Cubic Pu4SeS3 from first principles

Pu4SeS3 was built from PuSe (Fm-3m) by replacing 75% of the Se by S in an ordered pattern.

How was it computed?
The geometry is from PBEsol (our DFT code, 420 eV cutoff) under symmetry constraints. Single-point runs followed with PBEsol+SOC (VASP).

Computing times, on virtual CPUs of a shared AMD EPYC server
Method | k-points | One run
PBEsol (our DFT code) | 7×7×7 | 83 s on 1 CPU
PBEsol+SOC (VASP) | 7×7×7 | not given
One run is the wall time to compute the 8-atom cell from scratch, at fixed geometry with those k-points, plus any analysis of its bands, orbitals and charges, which differs between methods.

The formation energy's elemental references include the S8 molecule. In compounds of U, Np and Pu the orbital moment opposes the spin and is usually the larger, so a spin moment doesn't compare with a measured moment. Several 5f metals to which DFT gives moments, such as δ-Pu and UAl2, really have no magnetic order. Spin-orbit coupling is strong in a 5f shell, and a method leaves it out unless its name or settings say otherwise. Energies that count from Pu use its fcc form with parallel spins, and not the stable α phase. PBEsol: Without a Hubbard U, the 5f levels lie too near the Fermi level, and PBEsol's volumes for magnetic 5f compounds are typically 4 to 5% below the measured ones. PBEsol+SOC: Without a Hubbard U, the 5f levels lie too near the Fermi level. Bulk Pu4SeS3 was computed with parallel spins. At its relaxed geometry under PBEsol, the lower of two antiparallel starts ends about 20 meV per magnetic atom higher, and no other order was tried.

Where are the atoms?
data_Pu4SeS3
_symmetry_space_group_name_H-M 'Pm-3m'
_symmetry_Int_Tables_number 221
_cell_length_a 5.579
_cell_length_b 5.579
_cell_length_c 5.579
_cell_angle_alpha 90
_cell_angle_beta 90
_cell_angle_gamma 90
loop_
_atom_site_label
_atom_site_fract_x
_atom_site_fract_y
_atom_site_fract_z
S1 0 0.5 0.5
Se1 0 0 0
Pu1 0 0 0.5
Pu2 0.5 0.5 0.5

What does the calculation predict?
Property | PBEsol | PBEsol+SOC
Formation energy (eV/atom) | −1.906 | n/a
Spin moment per atom (μB) | 2.78 | 2.46
Volume per atom (Å³) | 21.70 | n/a
Bulk modulus (GPa) | 85 | n/a

It has no band gap in PBEsol, and the states at the Fermi level are mainly Pu f. r2SCAN in our DFT code has no result, as it didn't converge within the allowed steps.

What is known of its stability?
At 0 K, PBEsol finds no imaginary vibration at the zone centre. Its PBEsol energy of mixing from PuSe and PuS in the Fm-3m structure is +24 meV/atom.